Relaxed structures: Ag2Cu3Al5

Shear strain was applied to Ag2Cu3Al5 between [001] and [010]. The strain is the decrease of the right angle between them, in hundredths of a radian. Indices refer to the conventional cell of the ordered crystal (C2/m). Only the atoms relaxed in the strained cells.

Ag2Cu3Al5 (C2/m), +2.25% shear strain between [001] and [010], relaxed in PBEsol (VASP):
{"group": "P-1", "cell": {"a": 4.128, "b": 6.379, "c": 6.605, "alpha": 101.17, "beta": 107.43, "gamma": 108.15}, "sites": [["Ag", "2i", 0.3274, 0.2036, 0.4491], ["Al", "1g", 0, 0.5, 0.5], ["Al", "2i", 0.3076, 0.4567, 0.15], ["Al", "2i", 0.4108, 0.0293, 0.7934], ["Cu", "1a", 0, 0, 0], ["Cu", "2i", 0.0059, 0.2656, 0.7507]]}

Ag2Cu3Al5 (C2/m), +4.5% shear strain between [001] and [010], relaxed in PBEsol (VASP):
{"group": "P-1", "cell": {"a": 4.129, "b": 6.355, "c": 6.578, "alpha": 101.72, "beta": 106.72, "gamma": 107.5}, "sites": [["Ag", "2i", 0.3281, 0.2029, 0.4492], ["Al", "1g", 0, 0.5, 0.5], ["Al", "2i", 0.312, 0.4559, 0.1506], ["Al", "2i", 0.4117, 0.0312, 0.7945], ["Cu", "1a", 0, 0, 0], ["Cu", "2i", 0.0044, 0.2662, 0.7512]]}

Ag2Cu3Al5 (C2/m), +6.75% shear strain between [001] and [010], relaxed in PBEsol (VASP):
{"group": "P-1", "cell": {"a": 4.13, "b": 6.33, "c": 6.552, "alpha": 102.27, "beta": 106.01, "gamma": 106.85}, "sites": [["Ag", "2i", 0.3286, 0.2018, 0.4493], ["Al", "1g", 0, 0.5, 0.5], ["Al", "2i", 0.3166, 0.4547, 0.1514], ["Al", "2i", 0.4135, 0.034, 0.7961], ["Cu", "1a", 0, 0, 0], ["Cu", "2i", 0.003, 0.2672, 0.7521]]}
